Orthorhombic Co10NiPtAl4 from first principles

This crystal was built from Co5NiAl2 (Amm2; itself made from Co3Al by substitution) by replacing 50% of the Ni by Pt in an ordered pattern.

Method
Structure relaxed by PBEsol in the program VASP. Also run on that structure: r2SCAN (GPAW). Relaxed separately: the machine-learned potential SevenNet-l3i5.

Computing times, on virtual CPUs of a shared Intel Xeon server
Method | k-points | One run
PBEsol (VASP) | 7×7×7 | not given
r2SCAN (GPAW) | 7×7×7 | 59 min on 8 CPUs
SevenNet-l3i5 | n/a | 1 s on 1 CPU
PBEsol+DMFT (w2dynamics) | 8×8×8 | not given
One run is the wall time to compute the 16-atom cell from scratch, at fixed geometry with those k-points, plus any analysis of its bands, orbitals and charges, which differs between methods. DMFT's k-points and times are for primitive cells, which can have fewer atoms, and one run covers its bands and all the iterations of its loop.

The density of states is a broadened average over interpolated bands, and can be 20% or more from the value at the Fermi level itself. Bulk Co10NiPtAl4 was computed with parallel spins. At its relaxed geometry under PBEsol, one antiparallel start ends about 65 meV per magnetic atom higher, and no other order was tried.

Properties
Property | PBEsol | SevenNet-l3i5 | r2SCAN
Formation energy (eV/atom) | −0.259 | −0.286 | n/a
Spin moment per atom (μB) | 0.80 | n/a | 0.96
Volume per atom (Å³) | 11.30 | 11.74 | n/a
Bulk modulus (GPa) | n/a | 191 | n/a
Density of states within 0.4 eV of E_F (states/eV per atom) | 1.22 | n/a | 0.86

It has no band gap in PBEsol, and the states at the Fermi level are mainly Co d. Dynamical mean-field theory (PBEsol+DMFT in w2dynamics; U = 7.3 eV and J = 0.88 eV on Co d; U = 8.5 eV and J = 0.93 eV on Ni d) describes the paramagnet at 600 K. Such results depend on U and J. The paramagnet is a Fermi liquid. It has a mass enhancement of 1.9 and no large unscreened d moment.

Stability
At 0 K, SevenNet-l3i5 finds no imaginary vibration in a supercell of 32 atoms.

Structure
Orthorhombic, Imm2 (No. 44), with a = 5.016 Å, b = 8.151 Å, c = 8.844 Å
Al 2a (0, 0, 0.325), 2b (0, 1/2, 0.328), 4d (0, 0.255, 0.673)
Co 4c (0.253, 0, 0.572), 4c (0.254, 0, 0.081), 4d (0, 0.249, 0.165), 8e (0.242, 0.245, 0.425)
Pt 2a (0, 0, 0.831)
Ni 2b (1/2, 0, 0.334)